Relaxed structures: AlF3

Biaxial strain was applied to AlF3 in the (0001) plane. Positive strain is tensile. The atoms and the rest of the lattice relaxed, so that the only stress is the imposed one.

AlF3 (R-3c), relaxed in PBEsol (VASP):
{"group": "R-3c", "cell": {"a": 4.946, "c": 12.511}, "sites": [["Al", "6b", 0, 0, 0], ["F", "18e", 0, 0.4234, 0.75]]}

AlF3 (R-3c), relaxed in BLYP (Quantum ESPRESSO):
{"group": "R-3c", "cell": {"a": 5.166, "c": 12.701}, "sites": [["Al", "6b", 0, 0, 0], ["F", "18e", 0, 0.474, 0.75]]}

AlF3 (R-3c), -3% biaxial strain in the (0001) plane, relaxed in PBEsol (VASP):
{"group": "R-3c", "cell": {"a": 4.797, "c": 12.651}, "sites": [["Al", "6b", 0, 0, 0], ["F", "18e", 0, 0.3991, 0.75]]}

AlF3 (R-3c), -3% biaxial strain in the (0001) plane, relaxed in BLYP (Quantum ESPRESSO):
{"group": "R-3c", "cell": {"a": 5.008, "c": 12.814}, "sites": [["Al", "6b", 0, 0, 0], ["F", "18e", 0, 0.4301, 0.25]]}

AlF3 (R-3c), -1.5% biaxial strain in the (0001) plane, relaxed in PBEsol (VASP):
{"group": "R-3c", "cell": {"a": 4.872, "c": 12.577}, "sites": [["Al", "6b", 0, 0, 0], ["F", "18e", 0, 0.4107, 0.25]]}

AlF3 (R-3c), -1.5% biaxial strain in the (0001) plane, relaxed in BLYP (Quantum ESPRESSO):
{"group": "R-3c", "cell": {"a": 5.086, "c": 12.751}, "sites": [["Al", "6b", 0, 0, 0], ["F", "18e", 0, 0.4468, 0.25]]}

AlF3 (R-3c), +1.5% biaxial strain in the (0001) plane, relaxed in PBEsol (VASP):
{"group": "R-3c", "cell": {"a": 5.02, "c": 12.452}, "sites": [["Al", "6b", 0, 0, 0], ["F", "18e", 0, 0.4384, 0.25]]}

AlF3 (R-3c), +3% biaxial strain in the (0001) plane, relaxed in PBEsol (VASP):
{"group": "R-3c", "cell": {"a": 5.094, "c": 12.402}, "sites": [["Al", "6b", 0, 0, 0], ["F", "18e", 0, 0.4577, 0.75]]}

AlF3 (R-3c), +3% biaxial strain in the (0001) plane, other dimensions held, relaxed in PBEsol (VASP):
{"group": "R-3c", "cell": {"a": 5.094, "c": 12.511}, "sites": [["Al", "6b", 0, 0, 0], ["F", "18e", 0, 0.464, 0.25]]}
